Relaxed structures: C2H6Zn

Hydrostatic pressure was applied to C2H6Zn. The atoms and the lattice relaxed at each pressure.

C2H6Zn (P21/c), relaxed in PBEsol+D3(BJ) (VASP):
{"group": "P2_1/c", "cell": {"a": 3.715, "b": 6.539, "c": 7.232, "beta": 118.2}, "sites": [["C", "4e", 0.294, 0.7, 0.7141], ["H", "4e", 0.1406, 0.6497, 0.1718], ["H", "4e", 0.3257, 0.6514, 0.8672], ["H", "4e", 0.3963, 0.2172, 0.7693], ["Zn", "2a", 0, 0, 0]]}

C2H6Zn (P21/c), relaxed in r2SCAN+D4 (VASP):
{"group": "P2_1/c", "cell": {"a": 3.83, "b": 6.675, "c": 7.407, "beta": 118.81}, "sites": [["C", "4e", 0.2933, 0.6974, 0.7098], ["H", "4e", 0.1451, 0.6565, 0.1685], ["H", "4e", 0.3276, 0.6513, 0.8592], ["H", "4e", 0.4085, 0.2146, 0.7738], ["Zn", "2a", 0, 0, 0]]}

C2H6Zn (P21/c), relaxed in LDA (CP2K):
{"group": "P2_1/c", "cell": {"a": 3.696, "b": 6.512, "c": 7.173, "beta": 118.01}, "sites": [["C", "4e", 0.292, 0.6983, 0.7162], ["H", "4e", 0.1377, 0.6512, 0.1755], ["H", "4e", 0.3234, 0.6483, 0.8698], ["H", "4e", 0.3975, 0.217, 0.7672], ["Zn", "2a", 0, 0, 0]]}

C2H6Zn (P21/c), at 1 GPa, relaxed in HSE06+D3 (VASP):
{"group": "P2_1/c", "cell": {"a": 3.825, "b": 6.718, "c": 7.25, "beta": 119.18}, "sites": [["C", "4e", 0.3057, 0.6879, 0.7236], ["H", "4e", 0.1637, 0.6656, 0.1844], ["H", "4e", 0.338, 0.639, 0.8747], ["H", "4e", 0.3949, 0.2019, 0.7586], ["Zn", "2a", 0, 0, 0]]}

C2H6Zn (P21/c), at 1 GPa, relaxed in rVV10 (our DFT code):
{"group": "P2_1/c", "cell": {"a": 3.769, "b": 6.778, "c": 7.112, "beta": 118.31}, "sites": [["C", "4e", 0.307, 0.6771, 0.7385], ["H", "4e", 0.1698, 0.6753, 0.2023], ["H", "4e", 0.3202, 0.6231, 0.8872], ["H", "4e", 0.3834, 0.1889, 0.7371], ["Zn", "2a", 0, 0, 0]]}

C2H6Zn (P21/c), at 1 GPa, relaxed in r2SCAN+D3(BJ) (our DFT code):
{"group": "P2_1/c", "cell": {"a": 3.728, "b": 6.595, "c": 7.139, "beta": 118.65}, "sites": [["C", "4e", 0.3058, 0.6901, 0.7256], ["H", "4e", 0.1598, 0.661, 0.1875], ["H", "4e", 0.3375, 0.6389, 0.8781], ["H", "4e", 0.388, 0.2059, 0.7568], ["Zn", "2a", 0, 0, 0]]}

C2H6Zn (P21/c), at 1 GPa, relaxed in PBEsol+D3(BJ) (VASP):
{"group": "P2_1/c", "cell": {"a": 3.616, "b": 6.506, "c": 6.946, "beta": 118.12}, "sites": [["C", "4e", 0.3105, 0.688, 0.7351], ["H", "4e", 0.1608, 0.6589, 0.1966], ["H", "4e", 0.3371, 0.6335, 0.8914], ["H", "4e", 0.3699, 0.203, 0.746], ["Zn", "2a", 0, 0, 0]]}

C2H6Zn (P21/c), at 1 GPa, relaxed in r2SCAN+D4 (VASP):
{"group": "P2_1/c", "cell": {"a": 3.73, "b": 6.579, "c": 7.14, "beta": 118.65}, "sites": [["C", "4e", 0.3058, 0.6914, 0.7259], ["H", "4e", 0.1593, 0.6591, 0.1874], ["H", "4e", 0.3377, 0.64, 0.8787], ["H", "4e", 0.3878, 0.2072, 0.7566], ["Zn", "2a", 0, 0, 0]]}

C2H6Zn (P21/c), at 1 GPa, relaxed in LDA (CP2K):
{"group": "P2_1/c", "cell": {"a": 3.618, "b": 6.498, "c": 6.914, "beta": 118.1}, "sites": [["C", "4e", 0.308, 0.6857, 0.7366], ["H", "4e", 0.1583, 0.6613, 0.1999], ["H", "4e", 0.3353, 0.6301, 0.8932], ["H", "4e", 0.373, 0.2021, 0.7441], ["Zn", "2a", 0, 0, 0]]}

C2H6Zn (P21/c), at 2 GPa, relaxed in PBEsol+D3(BJ) (VASP):
{"group": "P2_1/c", "cell": {"a": 3.55, "b": 6.422, "c": 6.825, "beta": 117.9}, "sites": [["C", "4e", 0.3147, 0.6885, 0.7404], ["H", "4e", 0.1639, 0.6562, 0.2015], ["H", "4e", 0.3401, 0.6328, 0.8988], ["H", "4e", 0.3601, 0.2026, 0.7407], ["Zn", "2a", 0, 0, 0]]}

C2H6Zn (P21/c), at 2 GPa, relaxed in r2SCAN+D4 (VASP):
{"group": "P2_1/c", "cell": {"a": 3.655, "b": 6.515, "c": 6.987, "beta": 118.48}, "sites": [["C", "4e", 0.311, 0.6905, 0.7329], ["H", "4e", 0.1635, 0.6582, 0.194], ["H", "4e", 0.3404, 0.6379, 0.888], ["H", "4e", 0.3761, 0.2054, 0.7486], ["Zn", "2a", 0, 0, 0]]}

C2H6Zn (P21/c), at 2 GPa, relaxed in LDA (CP2K):
{"group": "P2_1/c", "cell": {"a": 3.558, "b": 6.422, "c": 6.805, "beta": 117.97}, "sites": [["C", "4e", 0.3125, 0.6864, 0.7411], ["H", "4e", 0.1618, 0.6585, 0.2038], ["H", "4e", 0.3392, 0.6301, 0.8998], ["H", "4e", 0.3636, 0.202, 0.7396], ["Zn", "2a", 0, 0, 0]]}

C2H6Zn (P21/c), at 3 GPa, relaxed in HSE06+D3 (VASP):
{"group": "P2_1/c", "cell": {"a": 3.652, "b": 6.529, "c": 6.932, "beta": 118.65}, "sites": [["C", "4e", 0.3154, 0.687, 0.7386], ["H", "4e", 0.1715, 0.6616, 0.1987], ["H", "4e", 0.3409, 0.6344, 0.8937], ["H", "4e", 0.3703, 0.199, 0.7412], ["Zn", "2a", 0, 0, 0]]}

C2H6Zn (P21/c), at 3 GPa, relaxed in rVV10 (our DFT code):
{"group": "P2_1/c", "cell": {"a": 3.634, "b": 6.614, "c": 6.867, "beta": 118.0}, "sites": [["C", "4e", 0.3153, 0.6789, 0.7477], ["H", "4e", 0.1759, 0.6696, 0.2095], ["H", "4e", 0.3249, 0.6239, 0.9006], ["H", "4e", 0.3638, 0.1889, 0.7266], ["Zn", "2a", 0, 0, 0]]}

C2H6Zn (P21/c), at 3 GPa, relaxed in r2SCAN+D3(BJ) (our DFT code):
{"group": "P2_1/c", "cell": {"a": 3.597, "b": 6.441, "c": 6.878, "beta": 118.33}, "sites": [["C", "4e", 0.3139, 0.6897, 0.7377], ["H", "4e", 0.1662, 0.6572, 0.1988], ["H", "4e", 0.3413, 0.636, 0.8941], ["H", "4e", 0.3685, 0.204, 0.7431], ["Zn", "2a", 0, 0, 0]]}

C2H6Zn (P21/c), at 3 GPa, relaxed in PBEsol+D3(BJ) (VASP):
{"group": "P2_1/c", "cell": {"a": 3.499, "b": 6.362, "c": 6.725, "beta": 117.78}, "sites": [["C", "4e", 0.3188, 0.6886, 0.7448], ["H", "4e", 0.1672, 0.6544, 0.2052], ["H", "4e", 0.3435, 0.6325, 0.9052], ["H", "4e", 0.3516, 0.2018, 0.7362], ["Zn", "2a", 0, 0, 0]]}

C2H6Zn (P21/c), at 3 GPa, relaxed in r2SCAN+D4 (VASP):
{"group": "P2_1/c", "cell": {"a": 3.595, "b": 6.452, "c": 6.877, "beta": 118.37}, "sites": [["C", "4e", 0.3145, 0.6902, 0.7383], ["H", "4e", 0.166, 0.6568, 0.1989], ["H", "4e", 0.3421, 0.6366, 0.895], ["H", "4e", 0.367, 0.2044, 0.7424], ["Zn", "2a", 0, 0, 0]]}

C2H6Zn (P21/c), at 3 GPa, relaxed in LDA (CP2K):
{"group": "P2_1/c", "cell": {"a": 3.51, "b": 6.363, "c": 6.719, "beta": 117.88}, "sites": [["C", "4e", 0.3165, 0.6871, 0.7445], ["H", "4e", 0.1649, 0.6562, 0.2065], ["H", "4e", 0.343, 0.6304, 0.905], ["H", "4e", 0.3553, 0.2017, 0.7363], ["Zn", "2a", 0, 0, 0]]}

C2H6Zn (P21/c), at 4 GPa, relaxed in HSE06+D3 (VASP):
{"group": "P2_1/c", "cell": {"a": 3.592, "b": 6.463, "c": 6.827, "beta": 118.47}, "sites": [["C", "4e", 0.3182, 0.6866, 0.7439], ["H", "4e", 0.1737, 0.6601, 0.2034], ["H", "4e", 0.3403, 0.633, 0.9002], ["H", "4e", 0.3619, 0.1977, 0.7347], ["Zn", "2a", 0, 0, 0]]}

C2H6Zn (P21/c), at 4 GPa, relaxed in rVV10 (our DFT code):
{"group": "P2_1/c", "cell": {"a": 3.587, "b": 6.554, "c": 6.783, "beta": 117.91}, "sites": [["C", "4e", 0.3183, 0.6797, 0.7509], ["H", "4e", 0.1776, 0.6673, 0.2117], ["H", "4e", 0.3272, 0.6245, 0.9053], ["H", "4e", 0.357, 0.1892, 0.7233], ["Zn", "2a", 0, 0, 0]]}

C2H6Zn (P21/c), at 4 GPa, relaxed in r2SCAN+D3(BJ) (our DFT code):
{"group": "P2_1/c", "cell": {"a": 3.551, "b": 6.387, "c": 6.788, "beta": 118.25}, "sites": [["C", "4e", 0.3169, 0.6895, 0.7422], ["H", "4e", 0.1686, 0.6559, 0.2026], ["H", "4e", 0.3427, 0.6351, 0.8999], ["H", "4e", 0.3612, 0.203, 0.738], ["Zn", "2a", 0, 0, 0]]}

C2H6Zn (P21/c), at 4 GPa, relaxed in PBEsol+D3(BJ) (VASP):
{"group": "P2_1/c", "cell": {"a": 3.458, "b": 6.308, "c": 6.65, "beta": 117.72}, "sites": [["C", "4e", 0.3218, 0.6893, 0.7481], ["H", "4e", 0.1692, 0.6523, 0.2076], ["H", "4e", 0.345, 0.2017, 0.7331], ["H", "4e", 0.3462, 0.6328, 0.91], ["Zn", "2a", 0, 0, 0]]}

C2H6Zn (P21/c), at 4 GPa, relaxed in r2SCAN+D4 (VASP):
{"group": "P2_1/c", "cell": {"a": 3.55, "b": 6.394, "c": 6.79, "beta": 118.28}, "sites": [["C", "4e", 0.3174, 0.6897, 0.743], ["H", "4e", 0.1686, 0.6556, 0.2033], ["H", "4e", 0.343, 0.6352, 0.9009], ["H", "4e", 0.3599, 0.2031, 0.7369], ["Zn", "2a", 0, 0, 0]]}

C2H6Zn (P21/c), at 4 GPa, relaxed in LDA (CP2K):
{"group": "P2_1/c", "cell": {"a": 3.471, "b": 6.314, "c": 6.645, "beta": 117.82}, "sites": [["C", "4e", 0.3191, 0.6876, 0.7478], ["H", "4e", 0.1666, 0.6545, 0.209], ["H", "4e", 0.345, 0.6305, 0.9097], ["H", "4e", 0.3493, 0.2015, 0.7329], ["Zn", "2a", 0, 0, 0]]}
